Relaxed structures: AgAuIn2O4

Films of AgAuIn2O4 with (11-20) faces were cut to different thicknesses. Each has the bulk's composition, and bare surfaces. The in-plane lattice was held at the bulk's, and all atoms relaxed.

The (11-20) surface of AgAuIn2O4 (P-6m2), 4.9 Å film, relaxed in PBEsol:
24
Lattice="12.4505 0 0 0 5.7081 0 0 0 16.2957" pbc="T T F"
O 2.032 1.129 6.503
O 10.419 1.129 6.503
O 4.145 4.57 6.513
O 8.306 4.57 6.513
Au 0 1.224 6.599
In 3.079 2.86 6.591
In 9.371 2.86 6.591
Ag 6.225 4.471 6.689
In 3.096 0.001 8.148
In 9.354 0.001 8.148
O 4.197 1.821 8.148
Ag 6.225 1.815 8.148
O 8.254 1.821 8.148
Au 0 3.911 8.148
O 1.986 3.896 8.148
O 10.464 3.896 8.148
Ag 6.225 4.471 9.607
Au 0 1.224 9.697
In 3.079 2.86 9.704
In 9.371 2.86 9.704
O 2.032 1.129 9.793
O 10.419 1.129 9.793
O 4.145 4.57 9.783
O 8.306 4.57 9.783

The (11-20) surface of AgAuIn2O4 (P-6m2), 6.6 Å film, relaxed in PBEsol:
32
Lattice="12.4505 0 0 0 5.7081 0 0 0 17.9435" pbc="T T F"
O 2.029 1.136 6.44
O 10.421 1.136 6.44
O 4.147 4.558 6.471
O 8.304 4.558 6.471
Au 0 1.242 6.577
In 3.065 2.862 6.699
In 9.386 2.862 6.699
Ag 6.225 4.441 6.693
In 3.1 0.003 7.981
In 9.351 0.003 7.981
O 4.174 1.853 8.22
O 8.277 1.853 8.22
Ag 6.225 1.87 8.292
Au 0 3.854 8.285
O 2.015 3.863 8.26
O 10.436 3.863 8.26
Au 0 1 9.659
O 2.015 1.009 9.683
O 10.436 1.009 9.683
O 4.174 4.707 9.724
Ag 6.225 4.724 9.651
O 8.277 4.707 9.724
In 3.1 2.857 9.962
In 9.351 2.857 9.962
In 3.065 0.008 11.244
In 9.386 0.008 11.244
Ag 6.225 1.587 11.25
Au 0 4.096 11.367
O 4.147 1.704 11.472
O 8.304 1.704 11.472
O 2.029 3.99 11.504
O 10.421 3.99 11.504

The (11-20) surface of AgAuIn2O4 (P-6m2), 8.2 Å film, relaxed in PBEsol:
40
Lattice="12.4505 0 0 0 5.7081 0 0 0 19.5914" pbc="T T F"
O 2.028 1.128 6.482
O 10.423 1.128 6.482
O 4.15 4.571 6.512
O 8.301 4.571 6.512
Au 0 1.235 6.62
In 3.071 2.864 6.626
In 9.38 2.864 6.626
Ag 6.225 4.459 6.758
In 3.091 0.002 8.07
In 9.359 0.002 8.07
O 4.181 1.858 8.167
O 8.27 1.858 8.167
Au 0 3.854 8.247
O 2.007 3.852 8.196
O 10.443 3.852 8.196
Ag 6.225 1.859 8.275
Au 0 0.949 9.796
O 2.044 0.954 9.796
O 10.407 0.954 9.796
In 3.112 2.852 9.796
In 9.338 2.852 9.796
Ag 6.225 4.749 9.796
O 4.149 4.76 9.796
O 8.302 4.76 9.796
Ag 6.225 1.859 11.316
Au 0 3.854 11.345
O 4.181 1.858 11.424
O 8.27 1.858 11.424
O 2.007 3.852 11.396
O 10.443 3.852 11.396
In 3.091 0.002 11.522
In 9.359 0.002 11.522
Ag 6.225 4.459 12.833
Au 0 1.235 12.971
In 3.071 2.864 12.965
In 9.38 2.864 12.965
O 2.028 1.128 13.11
O 10.423 1.128 13.11
O 4.15 4.571 13.08
O 8.301 4.571 13.08
